InGa5TeSe3S2 (Cm)

InGa5TeSe3S2 was built from InGa5TeSe5 (Cm; itself made from GaSe by substitution) by replacing 40% of the Se by S in an ordered pattern.

We optimised the atoms and lattice with plane-wave r2SCAN+D3(BJ) in VASP, keeping the symmetry. We then ran the hybrid HSE06+D3(BJ) (VASP) on the result. For comparison we relaxed it with rev-vdW-DF2 (VASP).

Computing times, on virtual CPUs of a shared AMD EPYC server
Method | k-points | One run
r2SCAN+D3(BJ) (VASP) | 6×6×6 | not given
r2SCAN+D3(BJ) (GPAW) | 6×6×6 | 16 min on 8 CPUs
rev-vdW-DF2 (VASP) | 6×6×6 | not given
HSE06+D3(BJ) (VASP) | 4×4×4 | not given
One run is the wall time to compute the 12-atom cell from scratch, at fixed geometry with those k-points, plus any analysis of its bands, orbitals and charges, which differs between methods.

Spin-orbit coupling is left out of the properties listed below, though the crystal holds Te. The formation energy's elemental references include the S8 molecule.

data_InGa5TeSe3S2
_symmetry_space_group_name_H-M 'Cm'
_symmetry_Int_Tables_number 8
_cell_length_a 16.562
_cell_length_b 3.798
_cell_length_c 12.129
_cell_angle_alpha 90
_cell_angle_beta 126.56
_cell_angle_gamma 90
loop_
_atom_site_label
_atom_site_fract_x
_atom_site_fract_y
_atom_site_fract_z
Ga1 0.9376 0 0.0229
Ga2 0.737 0 0.3214
Ga3 0.6005 0 0.3449
Ga4 0.409 0 0.6533
Ga5 0.0656 0 0.9827
S1 0.9957 0 0.2503
Se1 0.2418 0 0.194
Se2 0.6267 0 0.5634
Se3 0.9154 0 0.5289
S2 0.5687 0 0.8656
In1 0.2616 0 0.673
Te1 0.3046 0 0.9336

Band gap (eV): r2SCAN+D3(BJ) gives 1.39, HSE06+D3(BJ) gives 1.80, rev-vdW-DF2 gives 0.70
Formation energy (eV/atom): r2SCAN+D3(BJ) gives −0.650, rev-vdW-DF2 gives −0.542
Volume per atom (Å³): r2SCAN+D3(BJ) gives 25.53, rev-vdW-DF2 gives 25.91
Harmonic-mean electron mass (m_e): r2SCAN+D3(BJ) gives 0.173, rev-vdW-DF2 gives 0.118

In r2SCAN+D3(BJ) the gap is direct; the valence edge is mainly Se p and S p.